Relaxed structures: ScBiO4

In ScBiO4, one Sc atom in 4 was replaced by Y, Cd or Hf. All runs used one cell of 24 atoms, in which the atoms and the lattice relaxed.

ScBiO4 (Cmmm), relaxed in SG4 (VASP):
{"group": "Cmmm", "cell": {"a": 6.737, "b": 7.005, "c": 3.284}, "sites": [["Bi", "2a", 0, 0, 0], ["O", "4g", 0.1924, 0.5, 0], ["O", "4j", 0, 0.1961, 0.5], ["Sc", "2c", 0, 0.5, 0.5]]}

ScBiO4 (Cmmm), relaxed in r2SCAN+rVV10 (our DFT code):
{"group": "Cmmm", "cell": {"a": 6.716, "b": 6.962, "c": 3.279}, "sites": [["Bi", "2a", 0, 0, 0], ["O", "4g", 0.194, 0.5, 0], ["O", "4j", 0, 0.1955, 0.5], ["Sc", "2c", 0, 0.5, 0.5]]}

Y substituting for Sc in ScBiO4 (Cmmm), 1 in 4, relaxed in r2SCAN (our DFT code):
{"group": "Immm", "cell": {"a": 6.788, "b": 7.08, "c": 13.243}, "sites": [["Bi", "4i", 0, 0, 0.1258], ["Bi", "4i", 0, 0, 0.3731], ["O", "4g", 0, 0.1867, 0], ["O", "4h", 0, 0.1919, 0.5], ["O", "8l", 0, 0.1954, 0.2488], ["O", "8m", 0.1942, 0.5, 0.3767], ["O", "8m", 0.1994, 0.5, 0.1336], ["Sc", "2b", 0, 0.5, 0.5], ["Sc", "4j", 0, 0.5, 0.254], ["Y", "2d", 0, 0.5, 0]]}

Y substituting for Sc in ScBiO4 (Cmmm), 1 in 4, relaxed in PBEsol (our DFT code):
{"group": "Immm", "cell": {"a": 6.78, "b": 7.078, "c": 13.225}, "sites": [["Bi", "4i", 0, 0, 0.1259], ["Bi", "4i", 0, 0, 0.3732], ["O", "4g", 0, 0.1879, 0], ["O", "4h", 0, 0.193, 0.5], ["O", "8l", 0, 0.1965, 0.2489], ["O", "8m", 0.1925, 0.5, 0.3768], ["O", "8m", 0.1975, 0.5, 0.1336], ["Sc", "2b", 0, 0.5, 0.5], ["Sc", "4j", 0, 0.5, 0.2539], ["Y", "2d", 0, 0.5, 0]]}

Y substituting for Sc in ScBiO4 (Cmmm), 1 in 4, relaxed in r2SCAN+rVV10 (our DFT code):
{"group": "Immm", "cell": {"a": 6.768, "b": 7.049, "c": 13.228}, "sites": [["Bi", "4i", 0, 0, 0.1258], ["Bi", "4i", 0, 0, 0.3731], ["O", "4g", 0, 0.1869, 0], ["O", "4h", 0, 0.1924, 0.5], ["O", "8l", 0, 0.1958, 0.2488], ["O", "8m", 0.1942, 0.5, 0.3767], ["O", "8m", 0.1993, 0.5, 0.1336], ["Sc", "2b", 0, 0.5, 0.5], ["Sc", "4j", 0, 0.5, 0.254], ["Y", "2d", 0, 0.5, 0]]}

Y substituting for Sc in ScBiO4 (Cmmm), 1 in 4, relaxed in HSE06 (our DFT code):
{"group": "Immm", "cell": {"a": 6.762, "b": 7.066, "c": 13.166}, "sites": [["Bi", "4i", 0, 0, 0.1257], ["Bi", "4i", 0, 0, 0.3731], ["O", "4g", 0, 0.1856, 0], ["O", "4h", 0, 0.1902, 0.5], ["O", "8l", 0, 0.1936, 0.2486], ["O", "8m", 0.1955, 0.5, 0.3766], ["O", "8m", 0.2008, 0.5, 0.1334], ["Sc", "2b", 0, 0.5, 0.5], ["Sc", "4j", 0, 0.5, 0.254], ["Y", "2d", 0, 0.5, 0]]}

Cd substituting for Sc in ScBiO4 (Cmmm), 1 in 4, spin-polarized, relaxed in r2SCAN (our DFT code):
{"group": "Immm", "cell": {"a": 6.777, "b": 7.026, "c": 13.237}, "sites": [["Bi", "4i", 0, 0, 0.1258], ["Bi", "4i", 0, 0, 0.3751], ["Cd", "2d", 0, 0.5, 0], ["O", "4g", 0, 0.1883, 0], ["O", "4h", 0, 0.1938, 0.5], ["O", "8l", 0, 0.1951, 0.2496], ["O", "8m", 0.1937, 0.5, 0.3758], ["O", "8m", 0.199, 0.5, 0.1325], ["Sc", "2b", 0, 0.5, 0.5], ["Sc", "4j", 0, 0.5, 0.253]]}

Cd substituting for Sc in ScBiO4 (Cmmm), 1 in 4, spin-polarized, relaxed in PBEsol (our DFT code):
{"group": "Immm", "cell": {"a": 6.776, "b": 7.029, "c": 13.23}, "sites": [["Bi", "4i", 0, 0, 0.1255], ["Bi", "4i", 0, 0, 0.3749], ["Cd", "2d", 0, 0.5, 0], ["O", "4g", 0, 0.1898, 0], ["O", "4h", 0, 0.1951, 0.5], ["O", "8l", 0, 0.1964, 0.2492], ["O", "8m", 0.1917, 0.5, 0.3759], ["O", "8m", 0.198, 0.5, 0.1332], ["Sc", "2b", 0, 0.5, 0.5], ["Sc", "4j", 0, 0.5, 0.2531]]}

Cd substituting for Sc in ScBiO4 (Cmmm), 1 in 4, spin-polarized, relaxed in r2SCAN+rVV10 (our DFT code):
{"group": "Immm", "cell": {"a": 6.753, "b": 6.989, "c": 13.23}, "sites": [["Bi", "4i", 0, 0, 0.126], ["Bi", "4i", 0, 0, 0.3751], ["Cd", "2d", 0, 0.5, 0], ["O", "4g", 0, 0.1889, 0], ["O", "4h", 0, 0.1943, 0.5], ["O", "8l", 0, 0.1955, 0.2496], ["O", "8m", 0.1936, 0.5, 0.3758], ["O", "8m", 0.1987, 0.5, 0.1324], ["Sc", "2b", 0, 0.5, 0.5], ["Sc", "4j", 0, 0.5, 0.253]]}

Cd substituting for Sc in ScBiO4 (Cmmm), 1 in 4, spin-polarized, relaxed in HSE06 (our DFT code):
{"group": "Immm", "cell": {"a": 6.755, "b": 7.035, "c": 13.117}, "sites": [["Bi", "4i", 0, 0, 0.1259], ["Bi", "4i", 0, 0, 0.3753], ["Cd", "2d", 0, 0.5, 0], ["O", "4g", 0, 0.186, 0], ["O", "4h", 0, 0.192, 0.5], ["O", "8l", 0, 0.1929, 0.2501], ["O", "8m", 0.1951, 0.5, 0.3756], ["O", "8m", 0.1994, 0.5, 0.1316], ["Sc", "2b", 0, 0.5, 0.5], ["Sc", "4j", 0, 0.5, 0.2531]]}

Hf substituting for Sc in ScBiO4 (Cmmm), 1 in 4, relaxed in r2SCAN (our DFT code) (doubtful):
{"group": "Immm", "cell": {"a": 6.792, "b": 6.98, "c": 13.29}, "sites": [["Bi", "4i", 0, 0, 0.1266], ["Bi", "4i", 0, 0, 0.3753], ["Hf", "2d", 0, 0.5, 0], ["O", "4g", 0, 0.1979, 0], ["O", "4h", 0, 0.1952, 0.5], ["O", "8l", 0, 0.196, 0.2511], ["O", "8m", 0.189, 0.5, 0.123], ["O", "8m", 0.1921, 0.5, 0.3753], ["Sc", "2b", 0, 0.5, 0.5], ["Sc", "4j", 0, 0.5, 0.2526]]}

Hf substituting for Sc in ScBiO4 (Cmmm), 1 in 4, relaxed in PBEsol (our DFT code):
{"group": "Immm", "cell": {"a": 6.785, "b": 6.98, "c": 13.272}, "sites": [["Bi", "4i", 0, 0, 0.1266], ["Bi", "4i", 0, 0, 0.3753], ["Hf", "2d", 0, 0.5, 0], ["O", "4g", 0, 0.1987, 0], ["O", "4h", 0, 0.1963, 0.5], ["O", "8l", 0, 0.1972, 0.251], ["O", "8m", 0.1877, 0.5, 0.1233], ["O", "8m", 0.1903, 0.5, 0.3754], ["Sc", "2b", 0, 0.5, 0.5], ["Sc", "4j", 0, 0.5, 0.2528]]}

Hf substituting for Sc in ScBiO4 (Cmmm), 1 in 4, relaxed in SG4 (VASP):
{"group": "Immm", "cell": {"a": 6.789, "b": 6.985, "c": 13.281}, "sites": [["Bi", "4i", 0, 0, 0.1265], ["Bi", "4i", 0, 0, 0.3754], ["Hf", "2d", 0, 0.5, 0], ["O", "4g", 0, 0.1994, 0], ["O", "4h", 0, 0.1962, 0.5], ["O", "8l", 0, 0.1969, 0.2511], ["O", "8m", 0.1875, 0.5, 0.1226], ["O", "8m", 0.1905, 0.5, 0.3753], ["Sc", "2b", 0, 0.5, 0.5], ["Sc", "4j", 0, 0.5, 0.2524]]}

Hf substituting for Sc in ScBiO4 (Cmmm), 1 in 4, relaxed in r2SCAN+rVV10 (our DFT code):
{"group": "Immm", "cell": {"a": 6.771, "b": 6.952, "c": 13.275}, "sites": [["Bi", "4i", 0, 0, 0.1266], ["Bi", "4i", 0, 0, 0.3753], ["Hf", "2d", 0, 0.5, 0], ["O", "4g", 0, 0.1979, 0], ["O", "4h", 0, 0.1954, 0.5], ["O", "8l", 0, 0.1963, 0.251], ["O", "8m", 0.189, 0.5, 0.1231], ["O", "8m", 0.192, 0.5, 0.3754], ["Sc", "2b", 0, 0.5, 0.5], ["Sc", "4j", 0, 0.5, 0.2526]]}

Hf substituting for Sc in ScBiO4 (Cmmm), 1 in 4, relaxed in HSE06 (our DFT code):
{"group": "Immm", "cell": {"a": 6.779, "b": 6.97, "c": 13.206}, "sites": [["Bi", "4i", 0, 0, 0.1264], ["Bi", "4i", 0, 0, 0.3751], ["Hf", "2d", 0, 0.5, 0], ["O", "4g", 0, 0.1957, 0], ["O", "4h", 0, 0.1938, 0.5], ["O", "8l", 0, 0.1944, 0.2499], ["O", "8m", 0.1898, 0.5, 0.1232], ["O", "8m", 0.1943, 0.5, 0.3753], ["Sc", "2b", 0, 0.5, 0.5], ["Sc", "4j", 0, 0.5, 0.2523]]}
